Relaxed structures: TiO2

One point defect at a time was put into TiO2: O vacancy; Ti vacancy; Li interstitial. The perfect cell has 24 atoms. Its lattice was held, and the atoms relaxed.

A neutral Li interstitial in TiO2 (P42/mnm), 24-atom cell, spin-polarized, relaxed in PBEsol (VASP):
{"group": "C2/m", "cell": {"a": 9.188, "b": 11.77, "c": 6.497, "beta": 135.0}, "sites": [["Li", "2b", 0, 0.5, 0], ["O", "4i", 0.2281, 0, 0.7816], ["O", "4i", 0.2477, 0.5, 0.8023], ["O", "8j", 0.0502, 0.129, 0.2884], ["O", "8j", 0.0559, 0.3807, 0.2882], ["O", "8j", 0.2384, 0.2506, 0.7911], ["Ti", "4f", 0.25, 0.25, 0.5], ["Ti", "4i", 0.2213, 0, 0.4564], ["Ti", "8j", 0.2445, 0.3732, 0.9946]]}
